Relaxed structures: Cu2MgSnSTe3

In Cu2MgSnSTe3, a fraction x of the Sn atoms was replaced by Ti. Every composition used one cell of 16 atoms with 2 of these sites, and the atoms and the lattice relaxed.

Cu2MgSnSTe3 (Cm), relaxed in HSE06 (VASP):
{"group": "Cm", "cell": {"a": 8.561, "b": 8.61, "c": 7.312, "beta": 125.2}, "sites": [["Cu", "4b", 0.4972, 0.2765, 0.9991], ["Mg", "2a", 0.0412, 0.5, 0.5479], ["S", "2a", 0.394, 0.5, 0.7813], ["Sn", "2a", 0.4958, 0.5, 0.5253], ["Te", "2a", 0.3914, 0, 0.8049], ["Te", "4b", 0.3693, 0.2463, 0.245]]}

Cu4Mg2TiSnS2Te6 (Cm), relaxed in PBEsol (VASP):
{"group": "Cm", "cell": {"a": 11.704, "b": 8.423, "c": 8.467, "beta": 90.68}, "sites": [["Cu", "4b", 0.0011, 0.2241, 0.0018], ["Cu", "4b", 0.0019, 0.2725, 0.4952], ["Mg", "2a", 0.2233, 0, 0.7779], ["Mg", "2a", 0.2304, 0.5, 0.2635], ["S", "2a", 0.1045, 0.5, 0.4933], ["S", "2a", 0.1057, 0, 0.0167], ["Sn", "2a", 0.2379, 0.5, 0.7253], ["Te", "2a", 0.0967, 0.5, 0.9874], ["Te", "2a", 0.1059, 0, 0.4883], ["Te", "4b", 0.3731, 0.2364, 0.2457], ["Te", "4b", 0.3839, 0.2431, 0.7469], ["Ti", "2a", 0.2284, 0, 0.2317]]}

Cu4Mg2TiSnS2Te6 (Cm), relaxed in r2SCAN (VASP):
{"group": "Cm", "cell": {"a": 11.813, "b": 8.496, "c": 8.513, "beta": 90.56}, "sites": [["Cu", "4b", 0.0013, 0.2235, 0.001], ["Cu", "4b", 0.0013, 0.2733, 0.4952], ["Mg", "2a", 0.2246, 0, 0.7745], ["Mg", "2a", 0.2303, 0.5, 0.2649], ["S", "2a", 0.1066, 0.5, 0.4957], ["S", "2a", 0.1087, 0, 0.0138], ["Sn", "2a", 0.2372, 0.5, 0.7279], ["Te", "2a", 0.0982, 0.5, 0.9897], ["Te", "2a", 0.1063, 0, 0.4877], ["Te", "4b", 0.3715, 0.2382, 0.2458], ["Te", "4b", 0.3816, 0.2447, 0.747], ["Ti", "2a", 0.2292, 0, 0.2312]]}

Cu2MgTiSTe3 (Cm), relaxed in HSE06 (VASP):
{"group": "Cm", "cell": {"a": 8.52, "b": 8.466, "c": 7.168, "beta": 125.6}, "sites": [["Cu", "4b", 0.4967, 0.2731, 0.9967], ["Mg", "2a", 0.0417, 0.5, 0.5402], ["S", "2a", 0.3977, 0.5, 0.7756], ["Te", "2a", 0.3762, 0, 0.7822], ["Te", "4b", 0.373, 0.2638, 0.2566], ["Ti", "2a", 0.0005, 0, 0.5428]]}

Cu2MgTiSTe3 (Cm), relaxed in PBEsol (VASP):
{"group": "Cm", "cell": {"a": 8.43, "b": 8.337, "c": 7.09, "beta": 125.32}, "sites": [["Cu", "4b", 0.4947, 0.2714, 0.9954], ["Mg", "2a", 0.0471, 0.5, 0.5395], ["S", "2a", 0.4039, 0.5, 0.7891], ["Te", "2a", 0.3796, 0, 0.7829], ["Te", "4b", 0.3672, 0.2644, 0.2496], ["Ti", "2a", 0.0011, 0, 0.5459]]}

Cu2MgTiSTe3 (Cm), relaxed in r2SCAN (VASP):
{"group": "Cm", "cell": {"a": 8.492, "b": 8.419, "c": 7.17, "beta": 125.47}, "sites": [["Cu", "4b", 0.4958, 0.2726, 0.9961], ["Mg", "2a", 0.0441, 0.5, 0.5412], ["S", "2a", 0.4, 0.5, 0.7828], ["Te", "2a", 0.3787, 0, 0.7831], ["Te", "4b", 0.3706, 0.2624, 0.2526], ["Ti", "2a", 0.4998, 0.5, 0.543]]}
